Relaxed structures: TaWMoN3

In TaWMoN3, one N atom in 12 (next to 3 Mo and 3 Ta) was replaced by O, P or Cl. All runs used one cell of 24 atoms, in which the atoms and the lattice relaxed.

O substituting for N (next to 3 Mo and 3 Ta) in TaWMoN3 (P3m1), 1 in 12, relaxed in PBE (VASP):
{"group": "P3m1", "cell": {"a": 5.825, "c": 8.765}, "sites": [["Mo", "1c", "2/3", "1/3", 0.1758], ["Mo", "3d", 0.1911, 0.3822, 0.1642], ["N", "1a", 0, 0, 0.6701], ["N", "1a", 0, 0, 0.9848], ["N", "3d", 0.0026, 0.5013, 0.6693], ["N", "3d", 0.5028, 0.0056, 0.3433], ["N", "3d", 0.5036, 0.0072, 0.9815], ["O", "1a", 0, 0, 0.3497], ["Ta", "1c", "2/3", "1/3", 0.5044], ["Ta", "3d", 0.1671, 0.3343, 0.5025], ["W", "1c", "2/3", "1/3", 0.8317], ["W", "3d", 0.1677, 0.3353, 0.8337]]}

P substituting for N (next to 3 Mo and 3 Ta) in TaWMoN3 (P3m1), 1 in 12, relaxed in PBE (VASP):
{"group": "P3m1", "cell": {"a": 5.892, "c": 8.759}, "sites": [["Mo", "1c", "2/3", "1/3", 0.164], ["Mo", "3d", 0.1841, 0.3683, 0.1599], ["N", "1a", 0, 0, 0.6717], ["N", "1a", 0, 0, 0.9772], ["N", "3d", 0.0014, 0.5007, 0.3433], ["N", "3d", 0.5014, 0.0029, 0.6751], ["N", "3d", 0.5035, 0.0071, 0.9917], ["P", "1a", 0, 0, 0.3183], ["Ta", "1c", "2/3", "1/3", 0.5002], ["Ta", "3d", 0.1713, 0.3425, 0.5061], ["W", "1c", "2/3", "1/3", 0.8326], ["W", "3d", 0.1675, 0.335, 0.8358]]}

Cl substituting for N (next to 3 Mo and 3 Ta) in TaWMoN3 (P3m1), 1 in 12, relaxed in PBE (VASP):
{"group": "P3m1", "cell": {"a": 5.874, "c": 8.913}, "sites": [["Cl", "1a", 0, 0, 0.3215], ["Mo", "1c", "2/3", "1/3", 0.1837], ["Mo", "3d", 0.1946, 0.3893, 0.1563], ["N", "1a", 0, 0, 0.6719], ["N", "1a", 0, 0, 0.9758], ["N", "3d", 0.0007, 0.5003, 0.6741], ["N", "3d", 0.5013, 0.0025, 0.9787], ["N", "3d", 0.5019, 0.0037, 0.3514], ["Ta", "1c", "2/3", "1/3", 0.5079], ["Ta", "3d", 0.1718, 0.3435, 0.5088], ["W", "1c", "2/3", "1/3", 0.8354], ["W", "3d", 0.1669, 0.3339, 0.832]]}
